Relaxed structures: Ba2SrTi3O9

In Ba2SrTi3O9, every Ti atom was replaced by Zr, Sn or Hf. Each began in the structure of Ba2SrTi3O9, and the atoms and the lattice relaxed within its symmetry.

Ba2SrSn3O9 (Cmmm), relaxed in PBEsol (VASP):
{"group": "Cmmm", "cell": {"a": 5.807, "b": 17.407, "c": 4.104}, "sites": [["Ba", "4i", 0, 0.3343, 0], ["O", "2b", 0, 0.5, 0], ["O", "4f", 0.25, 0.25, 0.5], ["O", "4i", 0, 0.1634, 0], ["O", "8q", 0.2461, 0.0816, 0.5], ["Sn", "2c", 0, 0.5, 0.5], ["Sn", "4j", 0, 0.1659, 0.5], ["Sr", "2a", 0, 0, 0]]}

Ba2SrHf3O9 (Cmmm), relaxed in PBEsol (VASP):
{"group": "Cmmm", "cell": {"a": 5.842, "b": 17.512, "c": 4.129}, "sites": [["Ba", "4i", 0, 0.3338, 0], ["Hf", "2c", 0, 0.5, 0.5], ["Hf", "4j", 0, 0.1657, 0.5], ["O", "2b", 0, 0.5, 0], ["O", "4f", 0.25, 0.25, 0.5], ["O", "4i", 0, 0.1639, 0], ["O", "8q", 0.2477, 0.0822, 0.5], ["Sr", "2a", 0, 0, 0]]}

Ba2SrZr3O9 (Amm2), held on the lattice of Ba2SrTi3O9, relaxed in PBEsol (VASP):
{"group": "Amm2", "cell": {"a": 3.935, "b": 5.607, "c": 16.841}, "sites": [["Ba", "2a", 0, 0, 0.0014], ["Ba", "2a", 0, 0, 0.3332], ["O", "2a", 0, 0, 0.1748], ["O", "2a", 0, 0, 0.5137], ["O", "2a", 0, 0, 0.8383], ["O", "4e", 0.5, 0.2379, 0.7466], ["O", "4e", 0.5, 0.243, 0.4153], ["O", "4e", 0.5, 0.2455, 0.0831], ["Sr", "2a", 0, 0, 0.6672], ["Zr", "2b", 0.5, 0, 0.1671], ["Zr", "2b", 0.5, 0, 0.5012], ["Zr", "2b", 0.5, 0, 0.833]]}
